Crystal record: Sc4Si3 (I-43d)

Sc4Si3 was built from Sc4C3 (I-43d) by replacing C by Si.

We optimised the atoms and lattice with plane-wave r2SCAN in our DFT code, keeping the symmetry. For comparison we relaxed it with the hybrid HSE06 (our DFT code), PBEsol (our DFT code) and the machine-learned potential PET-OMat-S.

Computing times, on virtual CPUs of a shared AMD EPYC server
Method | k-points | One run
r2SCAN (our DFT code) | 6×6×6 | 54 s on 1 CPU
PBEsol (our DFT code) | 6×6×6 | 30 s on 1 CPU
r2SCAN (our DFT code, second run) | 6×6×6 | 27 s on 1 CPU
HSE06 (our DFT code) | 6×6×6 | 71 s on 8 CPUs
PET-OMat-S | n/a | under 1 s on 1 CPU
One run is the wall time to compute the 14-atom cell from scratch, at fixed geometry with those k-points, plus any analysis of its bands, orbitals and charges, which differs between methods.

HSE06 tends to make a metal's bands too wide and its moments too large, so a GGA is often nearer to measurement. The density of states is a broadened average over interpolated bands, and can be 20% or more from the value at the Fermi level itself.

Cubic, I-43d (No. 220), with a = 8.189 Å
Si 12b (0, 1/4, 0.875)
Sc 16c (0.181, 0.181, 0.181)

At 0 K, r2SCAN finds no imaginary vibration at the zone centre.

Property | r2SCAN | HSE06 | PBEsol | PET-OMat-S
Formation energy (eV/atom) | −0.794 | −0.818 | −0.772 | −0.713
Volume per atom (Å³) | 19.61 | 19.54 | 18.96 | 19.59
Bulk modulus (GPa) | n/a | n/a | 92 | 84
Density of states within 0.4 eV of E_F (states/eV per atom) | 0.46 | 0.37 | 0.52 | n/a
Shear modulus (GPa) | n/a | n/a | 57 | 48
Debye temperature from elasticity (K) | n/a | n/a | 512 | 475

It has no band gap in r2SCAN, and the states at the Fermi level are mainly Sc d. It has none in HSE06 either. PBEsol in the program GPAW has no result, as it didn't converge within the allowed steps.